Relaxed structures: IrPtGe2

Biaxial strain was applied to IrPtGe2 in the (001) plane. Positive strain is tensile. Indices refer to the conventional cell of the ordered crystal (Pmn21). The atoms and the rest of the lattice relaxed, so that the only stress is the imposed one.

IrPtGe2 (Pmn21), -1.6% biaxial strain in the (001) plane, relaxed in r2SCAN (VASP):
{"group": "Pmn2_1", "cell": {"a": 3.623, "b": 5.463, "c": 6.34}, "sites": [["Ge", "2a", 0, 0.4359, 0.0817], ["Ge", "2a", 0, 0.9425, 0.4201], ["Ir", "2a", 0, 0.7484, 0.7964], ["Pt", "2a", 0, 0.2501, 0.7018]]}

IrPtGe2 (Pmn21), -1.6% biaxial strain in the (001) plane, relaxed in PBEsol (VASP):
{"group": "Pmn2_1", "cell": {"a": 3.618, "b": 5.438, "c": 6.298}, "sites": [["Ge", "2a", 0, 0.4342, 0.0829], ["Ge", "2a", 0, 0.9408, 0.4187], ["Ir", "2a", 0, 0.7503, 0.799], ["Pt", "2a", 0, 0.252, 0.6994]]}

IrPtGe2 (Pmn21), -0.8% biaxial strain in the (001) plane, relaxed in r2SCAN (VASP):
{"group": "Pmn2_1", "cell": {"a": 3.652, "b": 5.507, "c": 6.287}, "sites": [["Ge", "2a", 0, 0.4358, 0.0833], ["Ge", "2a", 0, 0.9419, 0.4187], ["Ir", "2a", 0, 0.7482, 0.7968], ["Pt", "2a", 0, 0.2499, 0.7012]]}

IrPtGe2 (Pmn21), -0.8% biaxial strain in the (001) plane, relaxed in PBEsol (VASP):
{"group": "Pmn2_1", "cell": {"a": 3.647, "b": 5.483, "c": 6.243}, "sites": [["Ge", "2a", 0, 0.434, 0.0845], ["Ge", "2a", 0, 0.9402, 0.4172], ["Ir", "2a", 0, 0.7503, 0.7996], ["Pt", "2a", 0, 0.2522, 0.6987]]}

IrPtGe2 (Pmn21), +0.8% biaxial strain in the (001) plane, relaxed in r2SCAN (VASP):
{"group": "Pmn2_1", "cell": {"a": 3.711, "b": 5.596, "c": 6.185}, "sites": [["Ge", "2a", 0, 0.4351, 0.0863], ["Ge", "2a", 0, 0.9409, 0.416], ["Ir", "2a", 0, 0.7474, 0.7977], ["Pt", "2a", 0, 0.2493, 0.7]]}

IrPtGe2 (Pmn21), +0.8% biaxial strain in the (001) plane, relaxed in PBEsol (VASP):
{"group": "Pmn2_1", "cell": {"a": 3.706, "b": 5.571, "c": 6.135}, "sites": [["Ge", "2a", 0, 0.4336, 0.0879], ["Ge", "2a", 0, 0.9392, 0.4142], ["Ir", "2a", 0, 0.75, 0.8006], ["Pt", "2a", 0, 0.252, 0.6973]]}

IrPtGe2 (Pmn21), +1.6% biaxial strain in the (001) plane, relaxed in r2SCAN (VASP):
{"group": "Pmn2_1", "cell": {"a": 3.741, "b": 5.64, "c": 6.138}, "sites": [["Ge", "2a", 0, 0.4348, 0.0876], ["Ge", "2a", 0, 0.9403, 0.4149], ["Ir", "2a", 0, 0.7467, 0.7981], ["Pt", "2a", 0, 0.2487, 0.6994]]}

IrPtGe2 (Pmn21), +1.6% biaxial strain in the (001) plane, relaxed in PBEsol (VASP):
{"group": "Pmn2_1", "cell": {"a": 3.735, "b": 5.615, "c": 6.083}, "sites": [["Ge", "2a", 0, 0.4335, 0.0895], ["Ge", "2a", 0, 0.9387, 0.4128], ["Ir", "2a", 0, 0.7496, 0.801], ["Pt", "2a", 0, 0.2517, 0.6966]]}

IrPtGe2 (Pmn21), +1.6% biaxial strain in the (001) plane, other dimensions held, relaxed in r2SCAN (VASP):
{"group": "Pmn2_1", "cell": {"a": 3.741, "b": 5.64, "c": 6.235}, "sites": [["Ge", "2a", 0, 0.4366, 0.0864], ["Ge", "2a", 0, 0.9429, 0.4159], ["Ir", "2a", 0, 0.7449, 0.7962], ["Pt", "2a", 0, 0.2469, 0.7015]]}

IrPtGe2 (Pmn21), +1.6% biaxial strain in the (001) plane, other dimensions held, relaxed in PBEsol (VASP):
{"group": "Pmn2_1", "cell": {"a": 3.735, "b": 5.615, "c": 6.188}, "sites": [["Ge", "2a", 0, 0.4354, 0.088], ["Ge", "2a", 0, 0.941, 0.4143], ["Ir", "2a", 0, 0.7477, 0.799], ["Pt", "2a", 0, 0.2498, 0.6987]]}
